Cubic MgScAgTl from first principles

This crystal was derived from MgHfAgTl (F-43m; itself made from Sc2AgHg by substitution) by replacing Hf by Sc.

PBE: plane-wave DFT (our DFT code), gave the structure
PET-OMat-S: machine-learned potential, relaxed for itself
r2SCAN: meta-GGA DFT (our DFT code), relaxed for itself
LDA: plane-wave DFT (Quantum ESPRESSO), relaxed for itself

Computing times, on virtual CPUs of a shared Intel Xeon (Granite Rapids) server
Method | k-points | One run
PBE (our DFT code) | 9×9×9 | 22 s on 1 CPU
LDA (Quantum ESPRESSO) | 9×9×9 | not given
r2SCAN (our DFT code) | 9×9×9 | 16 s on 1 CPU
PET-OMat-S | n/a | under 1 s on 1 CPU
One run is the wall time to compute the 4-atom cell from scratch, at fixed geometry with those k-points, plus any analysis of its bands, orbitals and charges, which differs between methods.

The density of states is a broadened average over interpolated bands, and can be 20% or more from the value at the Fermi level itself. The Fermi velocity is from interpolated bands, which at times puts it 10 to 20% too low.

The crystal is cubic (F-43m). Its primitive cell in POSCAR format:
MgScAgTl
1.0
0 3.4826 3.4826
3.4826 0 3.4826
3.4826 3.4826 0
Mg Ag Sc Tl
1 1 1 1
Direct
0.75 0.75 0.75
0.5 0.5 0.5
0.25 0.25 0.25
0 0 0

Formation energy (eV/atom): PBE gives −0.250, PET-OMat-S gives −0.250, r2SCAN gives −0.281, LDA gives −0.341
Volume per atom (Å³): PBE gives 21.12, PET-OMat-S gives 21.02, r2SCAN gives 20.57, LDA gives 19.24
Bulk modulus (GPa): PBE gives 64, PET-OMat-S gives 61
Density of states at E_F (states/eV per atom): PBE gives 0.40, r2SCAN gives 0.36, LDA gives 0.37
Shear modulus (GPa): PBE gives 27, PET-OMat-S gives 26
Debye temperature from elasticity (K): PBE gives 229, PET-OMat-S gives 226
Highest phonon at Γ (cm⁻¹): PBE gives 199, PET-OMat-S gives 195, r2SCAN gives 212
Mean Fermi velocity (10⁵ m/s): PBE gives 6.6, r2SCAN gives 7.2, LDA gives 6.9

It has no band gap in PBE.

At 0 K, PBE finds no imaginary vibration at the zone centre.